Relaxed structures: W2SSeTe2

One point defect at a time was put into W2SSeTe2: Se vacancy; S-on-Se antisite; W vacancy (next to 3 S and 3 Te). The perfect cell has 24 atoms. Its lattice was held, and the atoms relaxed.

W2SSeTe2 (P3m1), relaxed in r2SCAN+rVV10 (VASP):
{"group": "P3m1", "cell": {"a": 3.386, "c": 13.567}, "sites": [["S", "1b", "1/3", "2/3", 0.8806], ["Se", "1a", 0, 0, 0.1116], ["Te", "1a", 0, 0, 0.3696], ["Te", "1b", "1/3", "2/3", 0.6338], ["W", "1a", 0, 0, 0.7728], ["W", "1b", "1/3", "2/3", 0.2316]]}

W2SSeTe2 (P3m1), relaxed in rev-vdW-DF2 (VASP):
{"group": "P3m1", "cell": {"a": 3.382, "c": 13.456}, "sites": [["S", "1c", "2/3", "1/3", 0.1184], ["Se", "1b", "1/3", "2/3", 0.8898], ["Te", "1b", "1/3", "2/3", 0.6266], ["Te", "1c", "2/3", "1/3", 0.3697], ["W", "1b", "1/3", "2/3", 0.2281], ["W", "1c", "2/3", "1/3", 0.7674]]}

A neutral Se vacancy in W2SSeTe2 (P3m1), 24-atom cell, relaxed in r2SCAN+rVV10 (VASP):
{"group": "P3m1", "cell": {"a": 6.772, "c": 13.567}, "sites": [["S", "1c", "2/3", "1/3", 0.118], ["S", "3d", 0.1664, 0.3328, 0.1181], ["Se", "3d", 0.0004, 0.5002, 0.8882], ["Te", "1a", 0, 0, 0.6235], ["Te", "1c", "2/3", "1/3", 0.3649], ["Te", "3d", 0.0055, 0.5028, 0.6357], ["Te", "3d", 0.1669, 0.3338, 0.3649], ["W", "1a", 0, 0, 0.2262], ["W", "1c", "2/3", "1/3", 0.7711], ["W", "3d", 0.1555, 0.3109, 0.7693], ["W", "3d", 0.5, 0, 0.2258]]}

A neutral Se vacancy in W2SSeTe2 (P3m1), 24-atom cell, relaxed in rev-vdW-DF2 (VASP):
{"group": "P3m1", "cell": {"a": 6.764, "c": 13.456}, "sites": [["S", "1c", "2/3", "1/3", 0.1171], ["S", "3d", 0.1664, 0.3327, 0.1173], ["Se", "3d", 0.0008, 0.5004, 0.8895], ["Te", "1a", 0, 0, 0.6189], ["Te", "1c", "2/3", "1/3", 0.3685], ["Te", "3d", 0.0053, 0.5026, 0.6324], ["Te", "3d", 0.167, 0.334, 0.3685], ["W", "1a", 0, 0, 0.2272], ["W", "1c", "2/3", "1/3", 0.7703], ["W", "3d", 0.1548, 0.3096, 0.7683], ["W", "3d", 0.5, 0, 0.2268]]}

A neutral S-on-Se antisite in W2SSeTe2 (P3m1), 24-atom cell, relaxed in r2SCAN+rVV10 (VASP):
{"group": "P3m1", "cell": {"a": 6.772, "c": 13.567}, "sites": [["S", "1a", 0, 0, 0.878], ["S", "1c", "2/3", "1/3", 0.1191], ["S", "3d", 0.1665, 0.333, 0.119], ["Se", "3d", 0.0005, 0.5003, 0.8897], ["Te", "1a", 0, 0, 0.6287], ["Te", "1c", "2/3", "1/3", 0.3658], ["Te", "3d", 0.0004, 0.5002, 0.6325], ["Te", "3d", 0.1667, 0.3335, 0.3659], ["W", "1a", 0, 0, 0.227], ["W", "1c", "2/3", "1/3", 0.7701], ["W", "3d", 0.0001, 0.5, 0.2269], ["W", "3d", 0.1642, 0.3283, 0.7698]]}

A neutral S-on-Se antisite in W2SSeTe2 (P3m1), 24-atom cell, relaxed in rev-vdW-DF2 (VASP):
{"group": "P3m1", "cell": {"a": 6.764, "c": 13.456}, "sites": [["S", "1a", 0, 0, 0.879], ["S", "1c", "2/3", "1/3", 0.1181], ["S", "3d", 0.1665, 0.3329, 0.1179], ["Se", "3d", 0.0005, 0.5003, 0.8912], ["Te", "1a", 0, 0, 0.6252], ["Te", "1c", "2/3", "1/3", 0.3693], ["Te", "3d", 0.0005, 0.5002, 0.6289], ["Te", "3d", 0.1668, 0.3335, 0.3693], ["W", "1a", 0, 0, 0.2278], ["W", "1c", "2/3", "1/3", 0.7691], ["W", "3d", 0.0001, 0.5001, 0.2277], ["W", "3d", 0.1642, 0.3284, 0.7689]]}

A neutral W vacancy (next to 3 S and 3 Te) in W2SSeTe2 (P3m1), 24-atom cell, relaxed in r2SCAN+rVV10 (VASP):
{"group": "P3m1", "cell": {"a": 6.772, "c": 13.567}, "sites": [["S", "1c", "2/3", "1/3", 0.1215], ["S", "3d", 0.1564, 0.3128, 0.1194], ["Se", "1a", 0, 0, 0.8908], ["Se", "3d", 0.0004, 0.5002, 0.8918], ["Te", "1a", 0, 0, 0.6339], ["Te", "1c", "2/3", "1/3", 0.3393], ["Te", "3d", 0.1703, 0.3406, 0.3737], ["Te", "3d", 0.5005, 0.0009, 0.6335], ["W", "1c", "2/3", "1/3", 0.7723], ["W", "3d", 0.0471, 0.5236, 0.2147], ["W", "3d", 0.167, 0.334, 0.7717]]}

A neutral W vacancy (next to 3 S and 3 Te) in W2SSeTe2 (P3m1), 24-atom cell, relaxed in rev-vdW-DF2 (VASP):
{"group": "P3m1", "cell": {"a": 6.764, "c": 13.456}, "sites": [["S", "1c", "2/3", "1/3", 0.1209], ["S", "3d", 0.1553, 0.3106, 0.1185], ["Se", "1a", 0, 0, 0.8923], ["Se", "3d", 0.0005, 0.5002, 0.8936], ["Te", "1a", 0, 0, 0.6307], ["Te", "1c", "2/3", "1/3", 0.3429], ["Te", "3d", 0.1692, 0.3383, 0.376], ["Te", "3d", 0.5005, 0.001, 0.6301], ["W", "1c", "2/3", "1/3", 0.7717], ["W", "3d", 0.0456, 0.5228, 0.2153], ["W", "3d", 0.1671, 0.3342, 0.771]]}
